ScAlNb2O8 (C222)

ScAlNb2O8 was derived from AlNbO4 (I-4m2; itself made from SnO2 by substitution) by replacing 50% of the Al by Sc in an ordered pattern.

Method
Structure relaxed by r2SCAN in the program VASP. Also run on that structure: the hybrid HSE06 (VASP). Relaxed separately: PBEsol (VASP) and the machine-learned potential MACE-MPA-0.

Computing times, on virtual CPUs of a shared Intel Xeon server
Method | k-points | One run
r2SCAN (VASP) | 5×5×5 | 5 min on 1 CPU
PBEsol (VASP) | 5×5×5 | 3.1 min on 1 CPU
mBJ (VASP) | 5×5×5 | 17 min on 1 CPU
HSE06 (VASP) | 3×3×3 | 3.2 min on 8 CPUs
MACE-MPA-0 | n/a | under 1 s on 1 CPU
One run is the wall time to compute the 12-atom cell from scratch, at fixed geometry with those k-points, plus any analysis of its bands, orbitals and charges, which differs between methods.

Structure
data_ScAlNb2O8
_symmetry_space_group_name_H-M 'C222'
_symmetry_Int_Tables_number 21
_cell_length_a 5.469
_cell_length_b 9.847
_cell_length_c 5.481
_cell_angle_alpha 90
_cell_angle_beta 90
_cell_angle_gamma 90
loop_
_atom_site_label
_atom_site_fract_x
_atom_site_fract_y
_atom_site_fract_z
O1 0.2385 0.048 0.7353
O2 0 0.286 0
O3 0 0.2104 0.5
Sc1 0 0.5 0
Al1 0 0 0.5
Nb1 0.25 0.25 0.7454

Sc has 6 O at 2.09 to 2.11 Å; Nb has 6 O at 1.96 to 1.99 Å; Al has 6 O at 1.89 to 2.07 Å.

Properties
Band gap (eV): r2SCAN gives 2.29, HSE06 gives 3.25, PBEsol gives 1.89
Formation energy (eV/atom): r2SCAN gives −3.201, PBEsol gives −3.006, MACE-MPA-0 gives −2.994
Volume per atom (Å³): r2SCAN gives 12.30, PBEsol gives 12.22, MACE-MPA-0 gives 12.86
Bulk modulus (GPa): MACE-MPA-0 gives 148

In r2SCAN the valence edge is mainly O p; the conduction edge is mainly Nb d.

Stability
At 0 K, MACE-MPA-0 finds no imaginary vibration at the zone centre. Its r2SCAN energy of mixing from AlNbO4 and ScNbO4 in the I-4m2 structure is +16 meV/atom.